Crystal record: CuBSTe (I212121)

This crystal was derived from CuBSSe (I212121) by replacing Se by Te.

How was it computed?
Structure relaxed by HSE06 in our DFT code. Relaxed separately: r2SCAN (our DFT code) and the hybrid HSE03+SOC (our DFT code).

Computing times, on virtual CPUs of a shared AMD EPYC server
Method | k-points | One run
HSE06 (our DFT code) | 4×4×4 | 2.1 min on 1 CPU
r2SCAN (our DFT code) | 7×7×7 | 98 s on 1 CPU
r2SCAN+D3(BJ) (VASP) | 7×7×7 | not given
HSE03+SOC (our DFT code) | 3×3×3 | 4.1 min on 2 CPUs
One run is the wall time to compute the 8-atom cell from scratch, at fixed geometry with those k-points, plus any analysis of its bands, orbitals and charges, which differs between methods. Semilocal runs correct the energies, forces and stresses of HSE06 (our DFT code) and HSE03+SOC (our DFT code) for a coarse k-mesh, and a single run's time leaves them out.

The formation energy's elemental references include the S8 molecule. HSE03 is the screened hybrid HSE with about the range that was first printed for it, which is shorter than HSE06's.

Where are the atoms?
data_CuBSTe
_symmetry_space_group_name_H-M 'I212121'
_symmetry_Int_Tables_number 24
_cell_length_a 5.187
_cell_length_b 5.662
_cell_length_c 9.646
_cell_angle_alpha 90
_cell_angle_beta 90
_cell_angle_gamma 90
loop_
_atom_site_label
_atom_site_fract_x
_atom_site_fract_y
_atom_site_fract_z
B1 0 0.25 0.1086
S1 0.25 0.4262 0
Cu1 0 0.25 0.5942
Te1 0.2185 0 0.25

Cu has 2 S at 2.42 and 2 Te at 2.53 Å; B has 2 S at 1.94 and 2 Te at 2.27 Å.

What is known of its stability?
At 0 K, PBEsol in our DFT code finds no imaginary vibration at the zone centre, though the machine-learned potential PET-OMat-S finds it unstable against strain.

What does the calculation predict?
Property | HSE06 | r2SCAN | HSE03+SOC
Band gap (eV) | 1.66 | 1.13 | 1.48
Formation energy (eV/atom) | −0.149 | −0.106 | n/a
Volume per atom (Å³) | 17.71 | 17.61 | 17.75
Bulk modulus (GPa) | 82 | 88 | 81
Harmonic-mean electron mass (m_e) | n/a | 0.391 | 0.375
Harmonic-mean hole mass (m_e) | n/a | 0.38 | 0.40

In HSE06 the gap is indirect. SOGGA typically makes a semiconductor's gap 1.2 eV too narrow. SOGGA in the program VASP disagrees on the band gap, giving 0.60 eV. PBEsol+D3(BJ) in the program Quantum ESPRESSO disagrees on the band gap, giving 0.68 eV.